Orthorhombic ZrTiGe2 from first principles

This crystal was built from HfTiSi2 (Pmm2; itself made from TiSi by substitution) by replacing Si by Ge, then replacing Hf by Zr.

Method
We optimised the atoms and lattice with plane-wave PBE in GPAW, keeping the symmetry. We then ran r2SCAN+rVV10 (VASP) on the result. For comparison we relaxed it with the machine-learned potential PET-OMAD-S.

Computing times, on virtual CPUs of a shared server
Method | k-points | One run
PBE (GPAW) | 12×12×5 | 1.8 min on 2 CPUs
r2SCAN+rVV10 (VASP) | 12×12×5 | not given
PET-OMAD-S | n/a | under 1 s on 1 CPU
One run is the wall time to compute the 4-atom cell from scratch, at fixed geometry with those k-points, plus any analysis of its bands, orbitals and charges, which differs between methods.

A machine-learned potential finds that this structure, once disturbed, distorts and gains at least 8 meV per atom. The density of states is a broadened average over interpolated bands, and can be 20% or more from the value at the Fermi level itself. The Fermi velocity is from interpolated bands, which at times puts it 10 to 20% too low.

Properties
Formation energy (eV/atom): PBE gives −0.524, PET-OMAD-S gives −0.593
Volume per atom (Å³): PBE gives 17.80, PET-OMAD-S gives 17.09
Density of states at E_F (states/eV per atom): PBE gives 0.49, r2SCAN+rVV10 gives 0.40
Highest phonon at Γ (cm⁻¹): PBE gives 262, PET-OMAD-S gives 280
Mean Fermi velocity (10⁵ m/s): PBE gives 3.4, r2SCAN+rVV10 gives 3.7

It has no band gap in PBE, and the states at the Fermi level are mainly Ti d and Zr d.

Stability
At 0 K, PET-OMAD-S finds it unstable, with imaginary vibration at the zone centre (down to 55i cm⁻¹).

Structure
The crystal is orthorhombic (Cmmm). Its primitive cell in extended XYZ format, in Å:
4
Lattice="2.4345 0 1.9283 -2.4345 0 1.9283 0 -7.5852 0" pbc="T T T"
Ge -0.247 -1.997 1.928
Ge -0.247 -5.588 1.928
Ti 2.187 -3.793 1.928
Zr 2.187 0 1.928